Relaxed structures: InGa4AlSb6

One point defect at a time was put into InGa4AlSb6: Ga vacancy (site 1 of 4); Al-on-Ga antisite (site 3 of 4); Sb-on-Ga antisite (site 4 of 4). The perfect cell has 36 atoms. Its lattice was held, and the atoms relaxed.

A neutral Ga vacancy (site 1 of 4) in InGa4AlSb6 (P3m1), 36-atom cell, spin-polarized, relaxed in PBE (VASP):
{"group": "P31m", "cell": {"a": 7.704, "c": 21.803}, "sites": [["Al", "3c", 0, 0.6658, 0.3267], ["Ga", "1a", 0, 0, 0.4934], ["Ga", "2b", "1/3", "2/3", 0.4935], ["Ga", "2b", "1/3", "2/3", 0.9985], ["Ga", "3c", 0, 0.3253, 0.1601], ["Ga", "3c", 0, 0.6685, 0.8468], ["In", "3c", 0, 0.3339, 0.6724], ["Sb", "1a", 0, 0, 0.1103], ["Sb", "1a", 0, 0, 0.6181], ["Sb", "2b", "1/3", "2/3", 0.1238], ["Sb", "2b", "1/3", "2/3", 0.6179], ["Sb", "3c", 0, 0.3311, 0.2862], ["Sb", "3c", 0, 0.3337, 0.8039], ["Sb", "3c", 0, 0.6661, 0.4524], ["Sb", "3c", 0, 0.6974, 0.9708]]}

A neutral Al-on-Ga antisite (site 3 of 4) in InGa4AlSb6 (P3m1), 36-atom cell, relaxed in PBE (VASP):
{"group": "P31m", "cell": {"a": 7.704, "c": 21.803}, "sites": [["Al", "1a", 0, 0, 0.4942], ["Al", "3c", 0, 0.6665, 0.3301], ["Ga", "1a", 0, 0, 0.0029], ["Ga", "2b", "1/3", "2/3", 0.0029], ["Ga", "2b", "1/3", "2/3", 0.494], ["Ga", "3c", 0, 0.3333, 0.1662], ["Ga", "3c", 0, 0.6665, 0.8393], ["In", "3c", 0, 0.3335, 0.6685], ["Sb", "1a", 0, 0, 0.1261], ["Sb", "1a", 0, 0, 0.6172], ["Sb", "2b", "1/3", "2/3", 0.1262], ["Sb", "2b", "1/3", "2/3", 0.617], ["Sb", "3c", 0, 0.3332, 0.29], ["Sb", "3c", 0, 0.3333, 0.7992], ["Sb", "3c", 0, 0.6664, 0.4539], ["Sb", "3c", 0, 0.6666, 0.9626]]}

A neutral Sb-on-Ga antisite (site 4 of 4) in InGa4AlSb6 (P3m1), 36-atom cell, spin-polarized, relaxed in PBE (VASP):
{"group": "P31m", "cell": {"a": 7.704, "c": 21.803}, "sites": [["Al", "3c", 0, 0.3385, 0.3339], ["Ga", "2b", "1/3", "2/3", 0.1682], ["Ga", "3c", 0, 0.3322, 0.8366], ["Ga", "3c", 0, 0.6645, 0.9976], ["Ga", "3c", 0, 0.6667, 0.4961], ["In", "1a", 0, 0, 0.668], ["In", "2b", "1/3", "2/3", 0.6683], ["Sb", "1a", 0, 0, 0.166], ["Sb", "1a", 0, 0, 0.3019], ["Sb", "1a", 0, 0, 0.798], ["Sb", "2b", "1/3", "2/3", 0.2915], ["Sb", "2b", "1/3", "2/3", 0.7989], ["Sb", "3c", 0, 0.3319, 0.9604], ["Sb", "3c", 0, 0.3342, 0.4567], ["Sb", "3c", 0, 0.6377, 0.1211], ["Sb", "3c", 0, 0.6667, 0.6185]]}
